Relaxed structures: Pt2CuAl

In Pt2CuAl, one Pt atom in 16 was replaced by Li, Ge or In. All runs used one cell of 32 atoms, in which the atoms and the lattice relaxed.

Li substituting for Pt in Pt2CuAl (P4/mmm), 1 in 16, relaxed in r2SCAN:
{"group": "Immm", "cell": {"a": 7.89, "b": 7.938, "c": 14.004}, "sites": [["Al", "8l", 0, 0.2497, 0.3759], ["Al", "8l", 0, 0.2569, 0.1274], ["Cu", "8m", 0.247, 0, 0.1235], ["Cu", "8m", 0.2475, 0, 0.3752], ["Li", "2a", 0, 0, 0], ["Pt", "2b", 0, 0.5, 0.5], ["Pt", "2c", 0, 0, 0.5], ["Pt", "2d", 0, 0.5, 0], ["Pt", "4i", 0, 0, 0.2468], ["Pt", "4j", 0, 0.5, 0.2506], ["Pt", "8k", 0.25, 0.25, 0.25], ["Pt", "8n", 0.2419, 0.2465, 0]]}

Li substituting for Pt in Pt2CuAl (P4/mmm), 1 in 16, relaxed in PBEsol:
{"group": "Immm", "cell": {"a": 7.843, "b": 7.888, "c": 14.027}, "sites": [["Al", "8l", 0, 0.2441, 0.3729], ["Al", "8l", 0, 0.2501, 0.1243], ["Cu", "8m", 0.2469, 0.5, 0.3764], ["Cu", "8m", 0.2478, 0.5, 0.1248], ["Li", "2b", 0, 0.5, 0.5], ["Pt", "2a", 0, 0, 0], ["Pt", "2c", 0, 0, 0.5], ["Pt", "2d", 0, 0.5, 0], ["Pt", "4i", 0, 0, 0.2495], ["Pt", "4j", 0, 0.5, 0.2526], ["Pt", "8k", 0.25, 0.25, 0.25], ["Pt", "8n", 0.2428, 0.2532, 0.5]]}

Li substituting for Pt in Pt2CuAl (P4/mmm), 1 in 16, relaxed in HSE06:
{"group": "Immm", "cell": {"a": 7.901, "b": 7.961, "c": 13.979}, "sites": [["Al", "8l", 0, 0.2502, 0.3761], ["Al", "8l", 0, 0.2581, 0.1281], ["Cu", "8m", 0.2454, 0, 0.1233], ["Cu", "8m", 0.2482, 0, 0.3751], ["Li", "2a", 0, 0, 0], ["Pt", "2b", 0, 0.5, 0.5], ["Pt", "2c", 0, 0, 0.5], ["Pt", "2d", 0, 0.5, 0], ["Pt", "4i", 0, 0, 0.2481], ["Pt", "4j", 0, 0.5, 0.2515], ["Pt", "8k", 0.25, 0.25, 0.25], ["Pt", "8n", 0.242, 0.2472, 0]]}

Ge substituting for Pt in Pt2CuAl (P4/mmm), 1 in 16, relaxed in r2SCAN:
{"group": "Immm", "cell": {"a": 7.83, "b": 7.885, "c": 14.337}, "sites": [["Al", "8l", 0, 0.2357, 0.3684], ["Al", "8l", 0, 0.251, 0.1234], ["Cu", "8m", 0.2416, 0.5, 0.3747], ["Cu", "8m", 0.2498, 0, 0.3755], ["Ge", "2b", 0, 0.5, 0.5], ["Pt", "2a", 0, 0, 0], ["Pt", "2c", 0, 0, 0.5], ["Pt", "2d", 0, 0.5, 0], ["Pt", "4i", 0, 0, 0.2442], ["Pt", "4j", 0, 0.5, 0.2479], ["Pt", "8k", 0.25, 0.25, 0.25], ["Pt", "8n", 0.2413, 0.2549, 0.5]]}

Ge substituting for Pt in Pt2CuAl (P4/mmm), 1 in 16, relaxed in PBEsol:
{"group": "Immm", "cell": {"a": 7.789, "b": 7.841, "c": 14.345}, "sites": [["Al", "8l", 0, 0.236, 0.3686], ["Al", "8l", 0, 0.251, 0.1235], ["Cu", "8m", 0.2426, 0.5, 0.3746], ["Cu", "8m", 0.2499, 0.5, 0.1245], ["Ge", "2b", 0, 0.5, 0.5], ["Pt", "2a", 0, 0, 0], ["Pt", "2c", 0, 0, 0.5], ["Pt", "2d", 0, 0.5, 0], ["Pt", "4i", 0, 0, 0.2446], ["Pt", "4j", 0, 0.5, 0.2484], ["Pt", "8k", 0.25, 0.25, 0.25], ["Pt", "8n", 0.2415, 0.2547, 0.5]]}

Ge substituting for Pt in Pt2CuAl (P4/mmm), 1 in 16, relaxed in HSE06:
{"group": "Immm", "cell": {"a": 7.832, "b": 7.888, "c": 14.362}, "sites": [["Al", "8l", 0, 0.234, 0.3674], ["Al", "8l", 0, 0.2511, 0.1236], ["Cu", "8m", 0.2418, 0.5, 0.3744], ["Cu", "8m", 0.2499, 0, 0.3755], ["Ge", "2b", 0, 0.5, 0.5], ["Pt", "2a", 0, 0, 0], ["Pt", "2c", 0, 0, 0.5], ["Pt", "2d", 0, 0.5, 0], ["Pt", "4i", 0, 0, 0.2439], ["Pt", "4j", 0, 0.5, 0.2478], ["Pt", "8k", 0.25, 0.25, 0.25], ["Pt", "8n", 0.24, 0.2557, 0.5]]}

In substituting for Pt in Pt2CuAl (P4/mmm), 1 in 16, relaxed in r2SCAN:
{"group": "Immm", "cell": {"a": 7.856, "b": 7.948, "c": 14.321}, "sites": [["Al", "8l", 0, 0.2303, 0.3678], ["Al", "8l", 0, 0.2525, 0.124], ["Cu", "8m", 0.2471, 0.5, 0.1256], ["Cu", "8m", 0.2487, 0, 0.1261], ["In", "2b", 0, 0.5, 0.5], ["Pt", "2a", 0, 0, 0], ["Pt", "2c", 0, 0, 0.5], ["Pt", "2d", 0, 0.5, 0], ["Pt", "4i", 0, 0, 0.2458], ["Pt", "4j", 0, 0.5, 0.253], ["Pt", "8k", 0.25, 0.25, 0.25], ["Pt", "8n", 0.2447, 0.2509, 0.5]]}

In substituting for Pt in Pt2CuAl (P4/mmm), 1 in 16, relaxed in PBEsol:
{"group": "Immm", "cell": {"a": 7.812, "b": 7.902, "c": 14.33}, "sites": [["Al", "8l", 0, 0.2309, 0.3681], ["Al", "8l", 0, 0.2523, 0.124], ["Cu", "8m", 0.2474, 0.5, 0.1256], ["Cu", "8m", 0.2489, 0, 0.1261], ["In", "2b", 0, 0.5, 0.5], ["Pt", "2a", 0, 0, 0], ["Pt", "2c", 0, 0, 0.5], ["Pt", "2d", 0, 0.5, 0], ["Pt", "4i", 0, 0, 0.2458], ["Pt", "4j", 0, 0.5, 0.2527], ["Pt", "8k", 0.25, 0.25, 0.25], ["Pt", "8n", 0.2451, 0.2506, 0.5]]}

In substituting for Pt in Pt2CuAl (P4/mmm), 1 in 16, relaxed in HSE06:
{"group": "Immm", "cell": {"a": 7.862, "b": 7.965, "c": 14.314}, "sites": [["Al", "8l", 0, 0.2291, 0.3671], ["Al", "8l", 0, 0.2525, 0.1239], ["Cu", "8m", 0.2473, 0.5, 0.1256], ["Cu", "8m", 0.2492, 0, 0.1261], ["In", "2b", 0, 0.5, 0.5], ["Pt", "2a", 0, 0, 0], ["Pt", "2c", 0, 0, 0.5], ["Pt", "2d", 0, 0.5, 0], ["Pt", "4i", 0, 0, 0.2455], ["Pt", "4j", 0, 0.5, 0.2526], ["Pt", "8k", 0.25, 0.25, 0.25], ["Pt", "8n", 0.2443, 0.251, 0.5]]}

In substituting for Pt in Pt2CuAl (P4/mmm), 1 in 16, relaxed in HISS:
{"group": "Immm", "cell": {"a": 7.846, "b": 7.951, "c": 14.249}, "sites": [["Al", "8l", 0, 0.2289, 0.3669], ["Al", "8l", 0, 0.2525, 0.124], ["Cu", "8m", 0.2475, 0.5, 0.1256], ["Cu", "8m", 0.2496, 0, 0.1261], ["In", "2b", 0, 0.5, 0.5], ["Pt", "2a", 0, 0, 0], ["Pt", "2c", 0, 0, 0.5], ["Pt", "2d", 0, 0.5, 0], ["Pt", "4i", 0, 0, 0.2454], ["Pt", "4j", 0, 0.5, 0.2524], ["Pt", "8k", 0.25, 0.25, 0.25], ["Pt", "8n", 0.244, 0.2511, 0.5]]}
